Relaxed structures: Ir5RhAl6

Films of Ir5RhAl6 with (010) faces were cut to different thicknesses. Each has the bulk's composition, and bare surfaces. Indices refer to the conventional cell of the ordered crystal (Cmmm). On the cubic axes of the simpler crystal in which Rh and Ir aren't told apart, (010) is of the type {110}. The in-plane lattice was held at the bulk's, and all atoms relaxed.

Ir5RhAl6 (Cmmm), relaxed in PBEsol:
{"group": "Cmmm", "cell": {"a": 4.228, "b": 12.683, "c": 5.962}, "sites": [["Al", "4l", 0, 0.5, 0.2482], ["Al", "8n", 0, 0.166, 0.2489], ["Ir", "2d", 0, 0, 0.5], ["Ir", "4i", 0, 0.3333, 0], ["Ir", "4j", 0, 0.3332, 0.5], ["Rh", "2a", 0, 0, 0]]}

Ir5RhAl6 (Cmmm), relaxed in r2SCAN+SOC:
{"group": "Cmmm", "cell": {"a": 4.231, "b": 12.698, "c": 5.972}, "sites": [["Al", "4l", 0, 0.5, 0.2483], ["Al", "8n", 0, 0.166, 0.249], ["Ir", "2d", 0, 0, 0.5], ["Ir", "4i", 0, 0.3333, 0], ["Ir", "4j", 0, 0.3332, 0.5], ["Rh", "2a", 0, 0, 0]]}

The (010) surface of Ir5RhAl6 (Cmmm), 6.3 Å film, relaxed in r2SCAN:
12
Lattice="5.9721 0 0 0 4.2321 0 0 0 17.2281" pbc="T T F"
Al 1.496 2.116 6.429
Al 4.476 2.116 6.429
Ir 0 0 6.591
Ir 2.986 0 6.594
Al 1.484 0 8.614
Al 4.488 0 8.614
Rh 0 2.116 8.614
Ir 2.986 2.116 8.614
Ir 0 0 10.637
Ir 2.986 0 10.634
Al 1.496 2.116 10.799
Al 4.476 2.116 10.799

The (010) surface of Ir5RhAl6 (Cmmm), 6.3 Å film, relaxed in PBEsol:
12
Lattice="5.962 0 0 0 4.2275 0 0 0 17.2281" pbc="T T F"
Al 1.492 2.114 6.423
Al 4.47 2.114 6.423
Ir 0 0 6.594
Ir 2.981 0 6.599
Al 1.479 0 8.614
Al 4.483 0 8.614
Rh 0 2.114 8.614
Ir 2.981 2.114 8.614
Ir 0 0 10.634
Ir 2.981 0 10.629
Al 1.492 2.114 10.805
Al 4.47 2.114 10.805

The (010) surface of Ir5RhAl6 (Cmmm), 6.3 Å film, relaxed in r2SCAN+SOC:
12
Lattice="5.9723 0 0 0 4.2315 0 0 0 17.2281" pbc="T T F"
Al 1.496 2.116 6.428
Al 4.476 2.116 6.428
Ir 0 0 6.585
Ir 2.986 0 6.591
Al 1.482 0 8.614
Al 4.491 0 8.614
Rh 0 2.116 8.614
Ir 2.986 2.116 8.614
Ir 0 0 10.643
Ir 2.986 0 10.637
Al 1.496 2.116 10.801
Al 4.476 2.116 10.801

The (010) surface of Ir5RhAl6 (Cmmm), 12.7 Å film, relaxed in r2SCAN:
24
Lattice="5.9721 0 0 0 4.2321 0 0 0 23.5649" pbc="T T F"
Al 1.495 2.116 6.374
Al 4.477 2.116 6.374
Ir 0 0 6.597
Ir 2.986 0 6.6
Al 1.485 0 8.58
Al 4.487 0 8.58
Rh 0 2.116 8.668
Ir 2.986 2.116 8.668
Ir 0 0 10.729
Ir 2.986 0 10.736
Al 1.489 2.116 10.717
Al 4.483 2.116 10.717
Al 1.489 0 12.848
Al 4.483 0 12.848
Ir 0 2.116 12.835
Ir 2.986 2.116 12.829
Rh 0 0 14.897
Ir 2.986 0 14.897
Al 1.485 2.116 14.985
Al 4.487 2.116 14.985
Ir 0 2.116 16.968
Ir 2.986 2.116 16.964
Al 1.495 0 17.19
Al 4.477 0 17.19

The (010) surface of Ir5RhAl6 (Cmmm), 12.7 Å film, relaxed in PBEsol:
24
Lattice="5.962 0 0 0 4.2275 0 0 0 23.5649" pbc="T T F"
Al 1.491 2.114 6.371
Al 4.471 2.114 6.371
Ir 0 0 6.604
Ir 2.981 0 6.61
Al 1.481 0 8.588
Al 4.481 0 8.588
Rh 0 2.114 8.669
Ir 2.981 2.114 8.669
Ir 0 0 10.732
Ir 2.981 0 10.738
Al 1.486 2.114 10.716
Al 4.476 2.114 10.716
Al 1.486 0 12.849
Al 4.476 0 12.849
Ir 0 2.114 12.832
Ir 2.981 2.114 12.827
Rh 0 0 14.896
Ir 2.981 0 14.896
Al 1.481 2.114 14.976
Al 4.481 2.114 14.976
Ir 0 2.114 16.961
Ir 2.981 2.114 16.955
Al 1.491 0 17.194
Al 4.471 0 17.194

The (010) surface of Ir5RhAl6 (Cmmm), 12.7 Å film, relaxed in r2SCAN+SOC:
24
Lattice="5.9723 0 0 0 4.2315 0 0 0 23.5649" pbc="T T F"
Al 1.495 2.116 6.378
Al 4.478 2.116 6.378
Ir 0 0 6.591
Ir 2.986 0 6.597
Al 1.484 0 8.583
Al 4.489 0 8.583
Rh 0 2.116 8.665
Ir 2.986 2.116 8.664
Ir 0 0 10.73
Ir 2.986 0 10.735
Al 1.489 2.116 10.716
Al 4.484 2.116 10.716
Al 1.489 0 12.848
Al 4.484 0 12.848
Ir 0 2.116 12.835
Ir 2.986 2.116 12.83
Rh 0 0 14.9
Ir 2.986 0 14.901
Al 1.484 2.116 14.982
Al 4.489 2.116 14.982
Ir 0 2.116 16.973
Ir 2.986 2.116 16.968
Al 1.495 0 17.187
Al 4.478 0 17.187

The (010) surface of Ir5RhAl6 (Cmmm), 19.0 Å film, relaxed in r2SCAN:
36
Lattice="5.9721 0 0 0 4.2321 0 0 0 29.9016" pbc="T T F"
Al 1.495 2.116 6.362
Al 4.477 2.116 6.362
Ir 0 0 6.586
Ir 2.986 0 6.592
Al 1.484 0 8.567
Al 4.488 0 8.567
Rh 0 2.116 8.669
Ir 2.986 2.116 8.667
Ir 0 0 10.741
Ir 2.986 0 10.749
Al 1.488 2.116 10.7
Al 4.484 2.116 10.7
Al 1.489 0 12.833
Al 4.484 0 12.833
Ir 0 2.116 12.852
Ir 2.986 2.116 12.851
Rh 0 0 14.951
Ir 2.986 0 14.951
Al 1.486 2.116 14.951
Al 4.486 2.116 14.951
Ir 0 2.116 17.05
Al 1.489 0 17.069
Al 4.484 0 17.069
Ir 2.986 2.116 17.051
Ir 0 0 19.161
Ir 2.986 0 19.153
Al 1.488 2.116 19.202
Al 4.484 2.116 19.202
Rh 0 2.116 21.233
Ir 2.986 2.116 21.234
Al 1.484 0 21.334
Al 4.488 0 21.334
Ir 0 0 23.316
Ir 2.986 0 23.31
Al 1.495 2.116 23.539
Al 4.477 2.116 23.539

The (010) surface of Ir5RhAl6 (Cmmm), 19.0 Å film, relaxed in PBEsol:
36
Lattice="5.962 0 0 0 4.2275 0 0 0 29.9016" pbc="T T F"
Al 1.492 2.114 6.363
Al 4.47 2.114 6.363
Ir 0 0 6.598
Ir 2.981 0 6.606
Al 1.48 0 8.58
Al 4.482 0 8.58
Rh 0 2.114 8.674
Ir 2.981 2.114 8.672
Ir 0 0 10.747
Al 1.486 2.114 10.703
Al 4.476 2.114 10.703
Ir 2.981 0 10.755
Al 1.486 0 12.837
Al 4.476 0 12.837
Ir 0 2.114 12.853
Ir 2.981 2.114 12.853
Rh 0 0 14.951
Ir 2.981 0 14.951
Al 1.482 2.114 14.951
Al 4.48 2.114 14.951
Ir 0 2.114 17.048
Ir 2.981 2.114 17.048
Al 1.486 0 17.065
Al 4.476 0 17.065
Ir 2.981 0 19.147
Ir 0 0 19.155
Al 1.486 2.114 19.198
Al 4.476 2.114 19.198
Rh 0 2.114 21.228
Ir 2.981 2.114 21.229
Al 1.48 0 21.321
Al 4.482 0 21.321
Ir 0 0 23.304
Ir 2.981 0 23.296
Al 1.492 2.114 23.539
Al 4.47 2.114 23.539

The (010) surface of Ir5RhAl6 (Cmmm), 19.0 Å film, relaxed in r2SCAN+SOC:
36
Lattice="5.9723 0 0 0 4.2315 0 0 0 29.9016" pbc="T T F"
Al 1.496 2.116 6.363
Al 4.476 2.116 6.363
Ir 0 0 6.584
Ir 2.986 0 6.59
Al 1.483 0 8.57
Al 4.489 0 8.57
Rh 0 2.116 8.667
Ir 2.986 2.116 8.665
Ir 0 0 10.742
Ir 2.986 0 10.748
Al 1.489 2.116 10.7
Al 4.484 2.116 10.7
Al 1.489 0 12.833
Al 4.483 0 12.833
Ir 0 2.116 12.851
Ir 2.986 2.116 12.85
Rh 0 0 14.951
Ir 2.986 0 14.951
Al 1.486 2.116 14.951
Al 4.487 2.116 14.951
Al 1.489 0 17.069
Al 4.483 0 17.069
Ir 0 2.116 17.05
Ir 2.986 2.116 17.051
Ir 0 0 19.16
Ir 2.986 0 19.154
Al 1.489 2.116 19.202
Al 4.484 2.116 19.202
Rh 0 2.116 21.234
Ir 2.986 2.116 21.237
Al 1.483 0 21.331
Al 4.489 0 21.331
Ir 0 0 23.318
Ir 2.986 0 23.311
Al 1.496 2.116 23.539
Al 4.476 2.116 23.539
